Relaxed structures: HAlO2

In HAlO2, every O atom was replaced by S or Se. Each began in the structure of HAlO2, and the atoms and the lattice relaxed within its symmetry.

HAlS2 (Pnma), relaxed in PBEsol (VASP) (doubtful):
{"group": "Pnma", "cell": {"a": 13.202, "b": 3.439, "c": 5.664}, "sites": [["Al", "4c", 0.1619, 0.75, 0.0287], ["H", "4c", 0.0999, 0.25, 0.4368], ["S", "4c", 0.0612, 0.25, 0.2079], ["S", "4c", 0.1932, 0.25, 0.7554]]}

HAlSe2 (Pnma), relaxed in PBEsol (VASP):
{"group": "Pnma", "cell": {"a": 14.201, "b": 3.624, "c": 5.996}, "sites": [["Al", "4c", 0.1645, 0.75, 0.0402], ["H", "4c", 0.1052, 0.25, 0.4451], ["Se", "4c", 0.062, 0.25, 0.2111], ["Se", "4c", 0.1914, 0.25, 0.7589]]}
